Relaxed structures: TiNb3C2As2

In TiNb3C2As2, one Ti atom in 4 was replaced by Zr or Ag. All runs used one cell of 32 atoms, in which the atoms and the lattice relaxed.

TiNb3C2As2 (P3m1), relaxed in r2SCAN+rVV10:
{"group": "P3m1", "cell": {"a": 3.3, "c": 11.859}, "sites": [["As", "1a", 0, 0, 0.3436], ["As", "1c", "2/3", "1/3", 0.8481], ["C", "1b", "1/3", "2/3", 0.0893], ["C", "1b", "1/3", "2/3", 0.5963], ["Nb", "1a", 0, 0, 0.693], ["Nb", "1c", "2/3", "1/3", 0.188], ["Nb", "1c", "2/3", "1/3", 0.5001], ["Ti", "1a", 0, 0, 0.9993]]}

TiNb3C2As2 (P3m1), relaxed in HSE06:
{"group": "P3m1", "cell": {"a": 3.28, "c": 11.849}, "sites": [["As", "1a", 0, 0, 0.6563], ["As", "1b", "1/3", "2/3", 0.1521], ["C", "1c", "2/3", "1/3", 0.4036], ["C", "1c", "2/3", "1/3", 0.9108], ["Nb", "1a", 0, 0, 0.3073], ["Nb", "1b", "1/3", "2/3", 0.4995], ["Nb", "1b", "1/3", "2/3", 0.8124], ["Ti", "1a", 0, 0, 0]]}

Zr substituting for Ti in TiNb3C2As2 (P3m1), 1 in 4, relaxed in r2SCAN:
{"group": "P3m1", "cell": {"a": 6.645, "c": 11.942}, "sites": [["As", "1a", 0, 0, 0.6561], ["As", "1c", "2/3", "1/3", 0.1533], ["As", "3d", 0.0007, 0.5004, 0.6551], ["As", "3d", 0.1715, 0.343, 0.1564], ["C", "1b", "1/3", "2/3", 0.4051], ["C", "1b", "1/3", "2/3", 0.9091], ["C", "3d", 0.3321, 0.1661, 0.4048], ["C", "3d", 0.3414, 0.1707, 0.9065], ["Nb", "1a", 0, 0, 0.3076], ["Nb", "1c", "2/3", "1/3", 0.5002], ["Nb", "1c", "2/3", "1/3", 0.8095], ["Nb", "3d", 0.1663, 0.3326, 0.4998], ["Nb", "3d", 0.1682, 0.3364, 0.8097], ["Nb", "3d", 0.5006, 0.0011, 0.3099], ["Ti", "3d", 0.5, 0.0001, 0.9988], ["Zr", "1a", 0, 0, 0.0046]]}

Zr substituting for Ti in TiNb3C2As2 (P3m1), 1 in 4, relaxed in PBEsol:
{"group": "P3m1", "cell": {"a": 6.562, "c": 11.949}, "sites": [["As", "1a", 0, 0, 0.6561], ["As", "1c", "2/3", "1/3", 0.1529], ["As", "3d", 0.0009, 0.5004, 0.6552], ["As", "3d", 0.1718, 0.3437, 0.156], ["C", "1b", "1/3", "2/3", 0.405], ["C", "1b", "1/3", "2/3", 0.9092], ["C", "3d", 0.3321, 0.166, 0.4047], ["C", "3d", 0.341, 0.1705, 0.9064], ["Nb", "1a", 0, 0, 0.3074], ["Nb", "1c", "2/3", "1/3", 0.5003], ["Nb", "1c", "2/3", "1/3", 0.8097], ["Nb", "3d", 0.1663, 0.3326, 0.4999], ["Nb", "3d", 0.1679, 0.3359, 0.8105], ["Nb", "3d", 0.5005, 0.0011, 0.31], ["Ti", "3d", 0.5002, 0.0004, 0.9984], ["Zr", "1a", 0, 0, 0.0047]]}

Zr substituting for Ti in TiNb3C2As2 (P3m1), 1 in 4, relaxed in r2SCAN+rVV10:
{"group": "P3m1", "cell": {"a": 6.628, "c": 11.922}, "sites": [["As", "1a", 0, 0, 0.6561], ["As", "1c", "2/3", "1/3", 0.1531], ["As", "3d", 0.0007, 0.5004, 0.6551], ["As", "3d", 0.1716, 0.3431, 0.1562], ["C", "1b", "1/3", "2/3", 0.4051], ["C", "1b", "1/3", "2/3", 0.9093], ["C", "3d", 0.3321, 0.166, 0.4048], ["C", "3d", 0.3414, 0.1707, 0.9066], ["Nb", "1a", 0, 0, 0.3073], ["Nb", "1c", "2/3", "1/3", 0.5004], ["Nb", "1c", "2/3", "1/3", 0.8093], ["Nb", "3d", 0.1663, 0.3326, 0.5], ["Nb", "3d", 0.1681, 0.3363, 0.8096], ["Nb", "3d", 0.5006, 0.0012, 0.3097], ["Ti", "3d", 0.5001, 0.0001, 0.999], ["Zr", "1a", 0, 0, 0.0048]]}

Zr substituting for Ti in TiNb3C2As2 (P3m1), 1 in 4, relaxed in HSE06:
{"group": "P3m1", "cell": {"a": 6.589, "c": 11.917}, "sites": [["As", "1a", 0, 0, 0.656], ["As", "1c", "2/3", "1/3", 0.1535], ["As", "3d", 0.0008, 0.5004, 0.6551], ["As", "3d", 0.1717, 0.3434, 0.1565], ["C", "1b", "1/3", "2/3", 0.4051], ["C", "1b", "1/3", "2/3", 0.9094], ["C", "3d", 0.3321, 0.1661, 0.4047], ["C", "3d", 0.3416, 0.1708, 0.9065], ["Nb", "1a", 0, 0, 0.3077], ["Nb", "1c", "2/3", "1/3", 0.5001], ["Nb", "1c", "2/3", "1/3", 0.8095], ["Nb", "3d", 0.1663, 0.3326, 0.4997], ["Nb", "3d", 0.1681, 0.3361, 0.8101], ["Nb", "3d", 0.5005, 0.001, 0.3101], ["Ti", "3d", 0.5002, 0.0003, 0.9981], ["Zr", "1a", 0, 0, 0.0045]]}

Ag substituting for Ti in TiNb3C2As2 (P3m1), 1 in 4, relaxed in r2SCAN:
{"group": "P3m1", "cell": {"a": 6.619, "c": 12.033}, "sites": [["Ag", "1a", 0, 0, 0.0091], ["As", "1a", 0, 0, 0.6565], ["As", "1c", "2/3", "1/3", 0.1509], ["As", "3d", 0.0046, 0.5023, 0.655], ["As", "3d", 0.172, 0.344, 0.1584], ["C", "1b", "1/3", "2/3", 0.4057], ["C", "1b", "1/3", "2/3", 0.9109], ["C", "3d", 0.3326, 0.1663, 0.4045], ["C", "3d", 0.3483, 0.1742, 0.9036], ["Nb", "1a", 0, 0, 0.308], ["Nb", "1c", "2/3", "1/3", 0.5014], ["Nb", "1c", "2/3", "1/3", 0.8033], ["Nb", "3d", 0.0005, 0.5002, 0.3103], ["Nb", "3d", 0.1651, 0.3301, 0.8122], ["Nb", "3d", 0.1664, 0.3328, 0.5004], ["Ti", "3d", 0.5013, 0.0027, 0.9967]]}

Ag substituting for Ti in TiNb3C2As2 (P3m1), 1 in 4, relaxed in PBEsol:
{"group": "P3m1", "cell": {"a": 6.536, "c": 12.031}, "sites": [["Ag", "1a", 0, 0, 0.0064], ["As", "1a", 0, 0, 0.6567], ["As", "1c", "2/3", "1/3", 0.1505], ["As", "3d", 0.0044, 0.5022, 0.6552], ["As", "3d", 0.1716, 0.3431, 0.1573], ["C", "1b", "1/3", "2/3", 0.4054], ["C", "1b", "1/3", "2/3", 0.9112], ["C", "3d", 0.3328, 0.1664, 0.4045], ["C", "3d", 0.3467, 0.1734, 0.9045], ["Nb", "1a", 0, 0, 0.3083], ["Nb", "1c", "2/3", "1/3", 0.5017], ["Nb", "1c", "2/3", "1/3", 0.8043], ["Nb", "3d", 0.1656, 0.3312, 0.8125], ["Nb", "3d", 0.1663, 0.3326, 0.5003], ["Nb", "3d", 0.5001, 0.0001, 0.3103], ["Ti", "3d", 0.5012, 0.0024, 0.9967]]}

Ag substituting for Ti in TiNb3C2As2 (P3m1), 1 in 4, relaxed in r2SCAN+rVV10:
{"group": "P3m1", "cell": {"a": 6.602, "c": 12.009}, "sites": [["Ag", "1a", 0, 0, 0.009], ["As", "1a", 0, 0, 0.6565], ["As", "1c", "2/3", "1/3", 0.1508], ["As", "3d", 0.0046, 0.5023, 0.655], ["As", "3d", 0.1719, 0.3439, 0.158], ["C", "1b", "1/3", "2/3", 0.4056], ["C", "1b", "1/3", "2/3", 0.9111], ["C", "3d", 0.3326, 0.1663, 0.4044], ["C", "3d", 0.3481, 0.1741, 0.904], ["Nb", "1a", 0, 0, 0.3077], ["Nb", "1c", "2/3", "1/3", 0.5015], ["Nb", "1c", "2/3", "1/3", 0.8033], ["Nb", "3d", 0.0004, 0.5002, 0.31], ["Nb", "3d", 0.1652, 0.3303, 0.8121], ["Nb", "3d", 0.1664, 0.3327, 0.5005], ["Ti", "3d", 0.5013, 0.0026, 0.997]]}

Ag substituting for Ti in TiNb3C2As2 (P3m1), 1 in 4, relaxed in HSE06:
{"group": "P3m1", "cell": {"a": 6.563, "c": 12.017}, "sites": [["Ag", "1a", 0, 0, 0.0087], ["As", "1a", 0, 0, 0.6564], ["As", "1c", "2/3", "1/3", 0.1512], ["As", "3d", 0.0046, 0.5023, 0.6548], ["As", "3d", 0.1723, 0.3446, 0.1588], ["C", "1b", "1/3", "2/3", 0.4057], ["C", "1b", "1/3", "2/3", 0.911], ["C", "3d", 0.3324, 0.1662, 0.4045], ["C", "3d", 0.3488, 0.1744, 0.9039], ["Nb", "1a", 0, 0, 0.308], ["Nb", "1c", "2/3", "1/3", 0.5013], ["Nb", "1c", "2/3", "1/3", 0.8027], ["Nb", "3d", 0.0006, 0.5003, 0.3108], ["Nb", "3d", 0.1654, 0.3308, 0.8119], ["Nb", "3d", 0.1664, 0.3327, 0.5003], ["Ti", "3d", 0.5015, 0.003, 0.9961]]}
